Crystal record: CuAgC4N6 (C2/m)

This crystal was built from CuC2N3 (Cmcm) by making a 1 + 1 superlattice of Cu and Ag (001) planes.

Method
We optimised the atoms and lattice with plane-wave HSE06+D3 in VASP, keeping the symmetry. For comparison we relaxed it with r2SCAN+D3(BJ) (VASP) and the machine-learned potential SevenNet-0+D3(BJ).

Computing times, on virtual CPUs of a shared Intel Xeon server
Method | k-points | One run
HSE06+D3 (VASP) | 5×5×1 | 6.3 min on 8 CPUs
r2SCAN+D3(BJ) (VASP) | 9×9×2 | 4.8 min on 4 CPUs
r2SCAN+rVV10 (VASP) | 9×9×2 | 25 min on 4 CPUs
M11 (VASP) | 5×5×1 | 5.9 min on 8 CPUs
SevenNet-0+D3(BJ) | n/a | under 1 s on 1 CPU
One run is the wall time to compute the 12-atom cell from scratch, at fixed geometry with those k-points, plus any analysis of its bands, orbitals and charges, which differs between methods. Semilocal runs correct the energies, forces and stresses of HSE06+D3 (VASP) for a coarse k-mesh, and a single run's time leaves them out.

The formation energy's elemental references include diamond-cubic C. HSE06+D3 (VASP): In tests on layered crystals, this functional mostly had a layer's own lattice within 1%, but put the layers 2 to 3% too far apart. The HSE06+D3 k-mesh is coarse, which can put its gap about 0.05 eV off.

Structure
data_CuAgC4N6
_symmetry_space_group_name_H-M 'C2/m'
_symmetry_Int_Tables_number 12
_cell_length_a 6.286
_cell_length_b 3.594
_cell_length_c 15.911
_cell_angle_alpha 90
_cell_angle_beta 91.7
_cell_angle_gamma 90
loop_
_atom_site_label
_atom_site_fract_x
_atom_site_fract_y
_atom_site_fract_z
C1 0.1975 0 0.3173
C2 0.1879 0 0.1736
N1 0.2845 0 0.2455
N2 0.1386 0 0.3859
N3 0.1196 0 0.1048
Ag1 0 0 0.5
Cu1 0 0 0

Properties
Method | Band gap (eV) | Formation energy (eV/atom) | Volume per atom (Å³) | Harmonic-mean electron mass (m_e)
HSE06+D3 | 4.06 | n/a | 14.97 | n/a
r2SCAN+D3(BJ) | 2.49 | 0.303 | 13.09 | 0.388
SevenNet-0+D3(BJ) | n/a | 0.304 | 13.75 | n/a

In HSE06+D3 the gap is indirect. M11 typically makes a semiconductor's gap 4.2 eV too wide. The hybrid M11 in the program VASP disagrees on the band gap, giving 8.89 eV. EV93 in the program VASP disagrees on the harmonic-mean electron mass, giving 0.499 m_e.

Stability
At 0 K, SevenNet-0+D3(BJ) finds it unstable, with imaginary vibration at the zone centre (down to 42i cm⁻¹). In r2SCAN+D3(BJ) it is unstable against its elements.